Relaxed structures: PbPd2O3

In PbPd2O3, every Pd atom was replaced by Ni or Pt. Each began in the structure of PbPd2O3, and the atoms and the lattice relaxed within its symmetry.

PbPd2O3 (Cmmm), unstable to distortion according to a learned potential, relaxed in PBEsol (VASP):
{"group": "Cmmm", "cell": {"a": 3.987, "b": 12.541, "c": 3.495}, "sites": [["O", "2b", 0, 0.5, 0], ["O", "4i", 0, 0.1775, 0], ["Pb", "2d", 0, 0, 0.5], ["Pd", "4i", 0, 0.3393, 0]]}

PbPd2O3 (Cmmm), unstable to distortion according to a learned potential, relaxed in LDA (SIESTA):
{"group": "Cmmm", "cell": {"a": 3.986, "b": 12.412, "c": 3.418}, "sites": [["O", "2b", 0, 0.5, 0], ["O", "4i", 0, 0.1755, 0], ["Pb", "2d", 0, 0, 0.5], ["Pd", "4i", 0, 0.3384, 0]]}

PbNi2O3 (Cmmm), spin-polarized, unstable to distortion according to a learned potential, relaxed in PBEsol (VASP) (doubtful):
{"group": "Cmmm", "cell": {"a": 3.676, "b": 11.603, "c": 3.744}, "sites": [["Ni", "4i", 0, 0.3398, 0], ["O", "2b", 0, 0.5, 0], ["O", "4i", 0, 0.1794, 0], ["Pb", "2d", 0, 0, 0.5]]}

PbNi2O3 (Cmmm), spin-polarized, unstable to distortion according to a learned potential, relaxed in LDA (SIESTA) (doubtful):
{"group": "Cmmm", "cell": {"a": 3.662, "b": 11.473, "c": 3.681}, "sites": [["Ni", "4i", 0, 0.3397, 0], ["O", "2b", 0, 0.5, 0], ["O", "4i", 0, 0.1788, 0], ["Pb", "2d", 0, 0, 0.5]]}

PbPt2O3 (Cmmm), unstable to distortion according to a learned potential, relaxed in PBEsol (VASP):
{"group": "Cmmm", "cell": {"a": 3.967, "b": 12.838, "c": 3.557}, "sites": [["O", "2b", 0, 0.5, 0], ["O", "4i", 0, 0.1845, 0], ["Pb", "2d", 0, 0, 0.5], ["Pt", "4i", 0, 0.3414, 0]]}

PbPt2O3 (Cmmm), unstable to distortion according to a learned potential, relaxed in LDA (SIESTA):
{"group": "Cmmm", "cell": {"a": 3.954, "b": 12.78, "c": 3.452}, "sites": [["O", "2b", 0, 0.5, 0], ["O", "4i", 0, 0.184, 0], ["Pb", "2d", 0, 0, 0.5], ["Pt", "4i", 0, 0.3412, 0]]}

PbNi2O3 (Cmmm), held on the lattice of PbPd2O3, spin-polarized, relaxed in PBEsol (VASP) (doubtful):
{"group": "Cmmm", "cell": {"a": 3.987, "b": 12.541, "c": 3.495}, "sites": [["Ni", "4i", 0, 0.335, 0], ["O", "2b", 0, 0.5, 0], ["O", "4i", 0, 0.1839, 0], ["Pb", "2d", 0, 0, 0.5]]}

PbNi2O3 (Cmmm), held on the lattice of PbPd2O3, spin-polarized, relaxed in LDA (SIESTA) (doubtful):
{"group": "Cmmm", "cell": {"a": 3.986, "b": 12.415, "c": 3.418}, "sites": [["Ni", "4i", 0, 0.3357, 0], ["O", "2b", 0, 0.5, 0], ["O", "4i", 0, 0.184, 0], ["Pb", "2d", 0, 0, 0.5]]}
